La4PtSeTe2 (Imma)

La4PtSeTe2 was derived from La4PtSeS2 (P2/m) by rearranging the S and Se atoms into a pattern of space group Imma, then replacing S by Te.

How was it computed?
We optimised the atoms and lattice with plane-wave r2SCAN in our DFT code, keeping the symmetry. We then ran the hybrid HSE06 (our DFT code) on the result. For comparison we relaxed it with PBEsol (our DFT code) and the machine-learned potential PET-MAD-S 1.6.

Computing times, on virtual CPUs of a shared AMD EPYC server
Method | k-points | One run
r2SCAN (our DFT code) | 5×5×5 | 1.7 min on 2 CPUs
r2SCAN (VASP) | 5×5×5 | not given
PBEsol (our DFT code) | 5×5×5 | 2 min on 1 CPU
r2SCAN+SOC (our DFT code) | 5×5×5 | 1.9 min on 6 CPUs
HSE06 (our DFT code) | 5×5×5 | 78 s on 16 CPUs
PET-MAD-S 1.6 | n/a | 1.3 s on 1 CPU
One run is the wall time to compute the 16-atom cell from scratch, at fixed geometry with those k-points, plus any analysis of its bands, orbitals and charges, which differs between methods.

HSE06 tends to make a metal's bands too wide and its moments too large, so a GGA is often nearer to measurement. The density of states is a broadened average over interpolated bands, and can be 20% or more from the value at the Fermi level itself.

Where are the atoms?
The crystal is orthorhombic (Imma). Its primitive cell in POSCAR format:
La4PtSeTe2
1.0
0 -8.6849 0
7.8658 -4.3425 0.0393
-2.6389 4.3425 7.41
Te Se La Pt
4 2 8 2
Direct
0.5 0.5 0
0 0.5 0.5
0.5 0.5 0.5
0 0 0.5
0 0.5 0
0.5 0 0.5
0.2564 0.2436 0.7564
0.7564 0.2436 0.7564
0.7436 0.7564 0.2436
0.2436 0.7564 0.2436
0.75 0.2183 0.2183
0.25 0.2166 0.2166
0.75 0.7834 0.7834
0.25 0.7817 0.7817
0 0 0
0.5 0 0

What does the calculation predict?
Property | r2SCAN | HSE06 | PBEsol | PET-MAD-S 1.6
Formation energy (eV/atom) | −1.779 | n/a | −1.530 | −1.808
Volume per atom (Å³) | 31.69 | n/a | 30.10 | 31.31
Bulk modulus (GPa) | n/a | n/a | n/a | 59
Density of states within 0.4 eV of E_F (states/eV per atom) | 0.71 | 0.55 | 0.73 | n/a

It has no band gap in r2SCAN. It has none in HSE06 either.

What is known of its stability?
At 0 K, PET-MAD-S 1.6 finds no imaginary vibration at the zone centre.